Relaxed structures: Ge

One point defect at a time was put into pure Ge: Ge vacancy (site 1 of 2); Ge vacancy (site 2 of 2). The perfect cell has 32 atoms. Its lattice was held, and the atoms relaxed.

A neutral Ge vacancy (site 1 of 2) in Ge (P63/mmc), 32-atom cell, spin-polarized, relaxed in r2SCAN (VASP):
{"group": "P3m1", "cell": {"a": 8.005, "c": 13.133}, "sites": [["Ge", "1a", 0, 0, 0.0946], ["Ge", "1a", 0, 0, 0.5661], ["Ge", "1a", 0, 0, 0.9075], ["Ge", "1b", "1/3", "2/3", 0.655], ["Ge", "1b", "1/3", "2/3", 0.8442], ["Ge", "1c", "2/3", "1/3", 0.1575], ["Ge", "1c", "2/3", "1/3", 0.3464], ["Ge", "3d", 0.0001, 0.5, 0.409], ["Ge", "3d", 0.1617, 0.3234, 0.3508], ["Ge", "3d", 0.1665, 0.3329, 0.1605], ["Ge", "3d", 0.3239, 0.1619, 0.6501], ["Ge", "3d", 0.3302, 0.1651, 0.8419], ["Ge", "3d", 0.5002, 0.0005, 0.0946], ["Ge", "3d", 0.5004, 0.0007, 0.9056], ["Ge", "3d", 0.501, 0.0021, 0.5948]]}
